Relaxed structures: Hf2NbSiC4

One point defect at a time was put into Hf2NbSiC4: Si vacancy; Hf vacancy (site 1 of 2). The perfect cell has 32 atoms. Its lattice was held, and the atoms relaxed.

Hf2NbSiC4 (Pmc21), relaxed in r2SCAN (VASP):
{"group": "Pmc2_1", "cell": {"a": 3.396, "b": 6.101, "c": 10.72}, "sites": [["C", "2a", 0, 0.0041, 0.9847], ["C", "2a", 0, 0.3582, 0.2421], ["C", "2b", 0.5, 0.2016, 0.7462], ["C", "2b", 0.5, 0.4884, 0.0131], ["Hf", "2a", 0, 0.0023, 0.1952], ["Hf", "2a", 0, 0.3416, 0.4422], ["Nb", "2b", 0.5, 0.1777, 0.939], ["Si", "2b", 0.5, 0.4958, 0.1893]]}

Hf2NbSiC4 (Pmc21), relaxed in PBEsol (VASP):
{"group": "Pmc2_1", "cell": {"a": 3.382, "b": 6.115, "c": 10.575}, "sites": [["C", "2a", 0, 0.004, 0.9831], ["C", "2a", 0, 0.3582, 0.2419], ["C", "2b", 0.5, 0.2022, 0.7456], ["C", "2b", 0.5, 0.487, 0.012], ["Hf", "2a", 0, 0.0029, 0.1961], ["Hf", "2a", 0, 0.3411, 0.4433], ["Nb", "2b", 0.5, 0.178, 0.9395], ["Si", "2b", 0.5, 0.4948, 0.1906]]}

A neutral Si vacancy in Hf2NbSiC4 (Pmc21), 32-atom cell, relaxed in r2SCAN (VASP):
31
Lattice="6.7912 0 0 3.3956 -6.1011 0 -3.3956 0 -10.7199" pbc="T T T"
C 5.093 -3.137 -10.588
C 1.698 -3.162 -10.544
Si 1.698 -3.091 -8.66
Si 5.093 -3.112 -8.706
Hf -0.004 -0.005 -8.645
Hf 3.4 -0.005 -8.645
C -0.013 -3.949 -8.106
C 3.408 -3.949 -8.106
C -1.698 -1.254 -8.082
C 1.698 -1.229 -8.107
Hf 3.373 -4.019 -5.959
Hf 6.814 -4.019 -5.959
Nb 1.698 -1.089 -6.027
Nb 5.093 -1.139 -6.022
C 1.698 -2.919 -5.464
C -0.041 -0.048 -5.536
C 3.437 -0.048 -5.536
C 5.093 -3.009 -5.218
Hf 3.37 -6.089 -3.271
Hf 6.817 -6.089 -3.271
Si 5.093 -2.99 -3.3
C 5.093 -4.84 -2.685
C 3.668 -1.987 -2.712
C 6.519 -1.987 -2.712
C 8.489 -4.992 -2.61
Nb 5.093 -5.017 -0.661
Nb 8.489 -5.05 -0.68
Hf 3.401 -2.096 -0.672
Hf 6.785 -2.096 -0.672
C 3.424 -6.09 -0.117
C 6.763 -6.09 -0.117

A neutral Si vacancy in Hf2NbSiC4 (Pmc21), 32-atom cell, relaxed in PBEsol (VASP):
31
Lattice="6.7638 0 0 3.3819 -6.115 0 -3.3819 0 -10.5747" pbc="T T T"
C 1.691 -3.183 -10.409
C 5.073 -3.152 -10.448
Si 5.073 -3.122 -8.568
Hf 3.379 -6.107 -8.516
Hf 6.766 -6.107 -8.516
Si 1.691 -3.1 -8.522
C -0.009 -3.95 -7.989
C 3.391 -3.95 -7.989
C -1.691 -1.253 -7.984
C 1.691 -1.232 -7.998
Hf 3.349 -4.03 -5.855
Hf 6.796 -4.03 -5.855
Nb 1.691 -1.086 -5.936
Nb 5.073 -1.145 -5.941
C -0.042 -0.045 -5.481
C 3.423 -0.045 -5.481
C 1.691 -2.909 -5.346
C 5.073 -3.019 -5.17
Si 5.073 -3.024 -3.266
Hf 3.355 -6.109 -3.228
Hf 6.791 -6.109 -3.228
C 5.073 -4.858 -2.671
C 3.657 -1.999 -2.686
C 6.489 -1.999 -2.686
C 8.455 -4.977 -2.605
Nb 8.455 -5.055 -0.667
Nb 5.073 -5.033 -0.652
Hf 3.389 -2.102 -0.646
Hf 6.756 -2.102 -0.646
C 3.404 -6.107 -0.139
C 6.741 -6.107 -0.139

A neutral Hf vacancy (site 1 of 2) in Hf2NbSiC4 (Pmc21), 32-atom cell, relaxed in r2SCAN (VASP):
31
Lattice="6.7912 0 0 3.3956 -6.1011 0 -3.3956 0 -10.7199" pbc="T T T"
C 1.698 -3.122 -10.598
C 5.093 -3.122 -10.598
Si 1.657 -3.079 -8.653
Si 5.134 -3.079 -8.653
Hf 3.396 -6.078 -8.646
Hf 6.791 -6.053 -8.528
C 0 -3.932 -8.306
C 3.396 -3.91 -8.098
C -1.666 -1.227 -8.131
C 1.666 -1.227 -8.131
Nb 1.68 -1.179 -6.025
Nb 5.111 -1.179 -6.025
Hf 3.396 -4.031 -5.938
C 3.396 -0.195 -5.569
C 0 -0.074 -5.438
C 1.753 -2.938 -5.16
C 5.038 -2.938 -5.16
Hf 6.791 -6.09 -3.423
Si 1.693 -3.01 -3.341
Si 5.099 -3.01 -3.341
Hf 0 -0.038 -3.288
C 5.087 -4.884 -2.725
C 8.495 -4.884 -2.725
C 6.791 -2.187 -2.698
C 3.396 -2.123 -2.716
Nb 5.088 -4.978 -0.689
Nb 8.494 -4.978 -0.689
Hf 6.791 -2.056 -0.571
Hf 3.396 -2.046 -0.608
C 3.396 -6.029 -0.142
C 6.791 -6.021 -0.135

A neutral Hf vacancy (site 1 of 2) in Hf2NbSiC4 (Pmc21), 32-atom cell, relaxed in PBEsol (VASP):
31
Lattice="6.7638 0 0 3.3819 -6.115 0 -3.3819 0 -10.5747" pbc="T T T"
C 1.687 -3.143 -10.45
C 5.077 -3.143 -10.45
Hf 3.382 -6.067 -8.527
Si 1.66 -3.079 -8.516
Si 5.104 -3.079 -8.516
Hf 6.764 -6.056 -8.423
C 0 -3.931 -8.173
C 3.382 -3.9 -7.976
C -1.658 -1.217 -8.036
C 1.658 -1.217 -8.036
Nb 1.678 -1.163 -5.95
Nb 5.086 -1.163 -5.95
Hf 3.382 -4.039 -5.831
C 3.382 -0.159 -5.51
C 0 -0.073 -5.385
C 1.725 -2.937 -5.115
C 5.039 -2.937 -5.115
Hf 3.382 -0.013 -3.354
Si 1.683 -3.027 -3.286
Si 5.081 -3.027 -3.286
Hf 0 -0.065 -3.232
C 5.063 -4.905 -2.706
C 8.465 -4.905 -2.706
C 3.382 -2.154 -2.684
C 6.764 -2.215 -2.654
Nb 5.065 -4.994 -0.679
Nb 8.463 -4.994 -0.679
Hf 3.382 -2.053 -0.578
Hf 6.764 -2.068 -0.537
C 3.382 -6.053 -0.155
C 6.764 -6.037 -0.159
